Computed properties of HfNb2O6 (C222)

HfNb2O6 was modelled from HfTi2O6 (C2; itself made from TiO2 by substitution) by replacing Ti by Nb.

We optimised the atoms and lattice with plane-wave PBE in Quantum ESPRESSO, keeping the symmetry. For comparison we relaxed it with the machine-learned potential PET-OMat-S.

Computing times, on virtual CPUs of a shared server
Method | k-points | One run
PBE (Quantum ESPRESSO) | 7×7×5 | 2.7 min on 8 CPUs
r2SCAN (VASP) | 7×7×5 | not given
HSE06 (VASP) | 4×4×3 | not given
PET-OMat-S | n/a | under 1 s on 1 CPU
One run is the wall time to compute the 9-atom cell from scratch, at fixed geometry with those k-points, plus any analysis of its bands, orbitals and charges, which differs between methods.

The density of states is a broadened average over interpolated bands, and can be 20% or more from the value at the Fermi level itself.

Formation energy (eV/atom): PBE gives −2.569
Volume per atom (Å³): PBE gives 23.92, PET-OMat-S gives 24.46
Bulk modulus (GPa): PET-OMat-S gives 65
Density of states at E_F (states/eV per atom): PBE gives 0.61

It has no band gap in PBE, and the states at the Fermi level are mainly Nb d. Local-orbital PBE in the program CP2K has no result, as its relaxation didn't settle in 14 steps.

At 0 K, PET-OMat-S finds no imaginary vibration in a supercell of 72 atoms.

The crystal is orthorhombic (C222). Its primitive cell in fractional coordinates:
a, b, c = 6.072, 6.072, 6.971 Å; α, β, γ = 90°, 90°, 56.9°
O 0.2309 0.2308 0.5
O 0.4178 0.7976 0.8351
O 0.2024 0.5822 0.1649
O 0.7975 0.4178 0.1649
O 0.5822 0.2025 0.8351
O 0.7692 0.7691 0.5
Nb 0 0.5 0.3239
Nb 0.5 0 0.6761
Hf 0.5 0.5 0